Orthorhombic TmNiGa from first principles

The starting structure is Materials Project mp-1101855.

VASP relaxed the atoms and the lattice in PBE, with PBE PAW potentials (Ni_pv, Ga_d, Tm_3), a 520 eV cutoff, Gaussian smearing of 0.1 eV and 4×6×4 k-points along the computed cell's own vectors. The spins are collinear and spin–orbit coupling is left out, so no moment has an orbital part. An atom's moment is the part within a sphere round it, so the atoms' moments needn't add up to the cell's.

Computing times, on virtual CPUs of a shared server
Method | k-points | Work | Runs | Total CPU time
PBE (VASP) | 4×6×4 | 1 cell of 12 atoms, relaxed | 9 | 8 h
A total includes any relaxation, mostly from another method's geometry, and further runs for band edges, spin states, other properties or references, whose cells and meshes can differ.

The 4f electrons of Tm are frozen in the core, as in Tm³⁺, so no computed moment includes theirs. By Hund's rules the free ion has 7 μB, from spin and orbit together, and a crystal's field can lower that. The PBE formation energy is against the pure elements, each relaxed by the same method, and has no fitted corrections. In a test on known compounds, such values lay typically 0.05 eV per atom from measured enthalpies, and over 0.18 in one case of ten. It doesn't show whether the crystal is stable against other compounds.

The crystal is orthorhombic, Pnma (No. 62), with a = 6.742 Å, b = 4.247 Å, c = 7.306 Å. These and the sites are of the conventional cell, and the computed one has 12 atoms.

Element | Site | Position | Spin moment in PBE, without the 4f electrons of Tm (μB)
Ni | 4c | 0.2855, 1/4, 0.0978 | 0.00
Ga | 4c | 0.1741, 1/4, 0.4244 | 0.00
Tm | 4c | 0.0178, 1/4, 0.8052 | 0.00

Net spin moment of the 12-atom cell, without the 4f electrons of Tm: PBE gives 0.00 μB
Formation energy: PBE gives −0.660 eV/atom
Volume: PBE gives 17.43 Å³ per atom

In PBE the state given has no atom with a moment of 0.1 μB or more, and no gap or one of under 0.1 eV. Its spins started with sizes of 1.5 μB on Ni. The crystal was first relaxed from a start with parallel spins, and two other patterns of signs were then tried at that geometry. Both ended with much the same moments as the first. An order that wasn't tried may lie lower. The relaxation kept the symmetry of the atoms and their starting spins. Any distortions of under 0.02 Å were then averaged out.